Relaxed structures: Ta2Si

Biaxial strain was applied to Ta2Si in the (110) plane. Positive strain is tensile. The atoms and the rest of the lattice relaxed, so that the only stress is the imposed one.

Ta2Si (I4/mcm), +1% biaxial strain in the (110) plane, relaxed in PBEsol (our DFT code):
{"group": "Fmmm", "cell": {"a": 5.089, "b": 8.617, "c": 8.766}, "sites": [["Si", "8f", 0.25, 0.25, 0.25], ["Ta", "8h", 0, 0.1641, 0.5], ["Ta", "8i", 0, 0, 0.1624]]}

Ta2Si (I4/mcm), +1% biaxial strain in the (110) plane, relaxed in PBE (VASP):
{"group": "Fmmm", "cell": {"a": 5.133, "b": 8.696, "c": 8.847}, "sites": [["Si", "8f", 0.25, 0.25, 0.25], ["Ta", "8h", 0, 0.1643, 0.5], ["Ta", "8i", 0, 0, 0.1627]]}

Ta2Si (I4/mcm), +2% biaxial strain in the (110) plane, relaxed in PBEsol (our DFT code):
{"group": "Fmmm", "cell": {"a": 5.14, "b": 8.558, "c": 8.853}, "sites": [["Si", "8f", 0.25, 0.25, 0.25], ["Ta", "8h", 0, 0.1651, 0], ["Ta", "8i", 0, 0, 0.3382]]}

Ta2Si (I4/mcm), +2% biaxial strain in the (110) plane, relaxed in PBE (VASP):
{"group": "Fmmm", "cell": {"a": 5.184, "b": 8.637, "c": 8.934}, "sites": [["Si", "8f", 0.25, 0.25, 0.25], ["Ta", "8h", 0, 0.1653, 0], ["Ta", "8i", 0, 0, 0.338]]}

Ta2Si (I4/mcm), +3% biaxial strain in the (110) plane, relaxed in PBEsol (our DFT code):
{"group": "Fmmm", "cell": {"a": 5.19, "b": 8.503, "c": 8.939}, "sites": [["Si", "8f", 0.25, 0.25, 0.25], ["Ta", "8h", 0, 0.166, 0], ["Ta", "8i", 0, 0, 0.3389]]}

Ta2Si (I4/mcm), +3% biaxial strain in the (110) plane, relaxed in PBE (VASP):
{"group": "Fmmm", "cell": {"a": 5.235, "b": 8.58, "c": 9.022}, "sites": [["Si", "8f", 0.25, 0.25, 0.25], ["Ta", "8h", 0, 0.1662, 0.5], ["Ta", "8i", 0, 0, 0.1613]]}

Ta2Si (I4/mcm), +3% biaxial strain in the (110) plane, relaxed in r2SCAN (our DFT code):
{"group": "Fmmm", "cell": {"a": 5.204, "b": 8.551, "c": 8.982}, "sites": [["Si", "8f", 0.25, 0.25, 0.25], ["Ta", "8h", 0, 0.1662, 0.5], ["Ta", "8i", 0, 0, 0.1617]]}

Ta2Si (I4/mcm), +3% biaxial strain in the (110) plane, other dimensions held, relaxed in PBEsol (our DFT code):
{"group": "Fmmm", "cell": {"a": 5.19, "b": 8.679, "c": 8.939}, "sites": [["Si", "8f", 0.25, 0.25, 0.25], ["Ta", "8h", 0, 0.1653, 0], ["Ta", "8i", 0, 0, 0.3377]]}

Ta2Si (I4/mcm), +3% biaxial strain in the (110) plane, other dimensions held, relaxed in PBE (VASP):
{"group": "Fmmm", "cell": {"a": 5.235, "b": 8.759, "c": 9.022}, "sites": [["Si", "8f", 0.25, 0.25, 0.25], ["Ta", "8h", 0, 0.1655, 0.5], ["Ta", "8i", 0, 0, 0.1626]]}
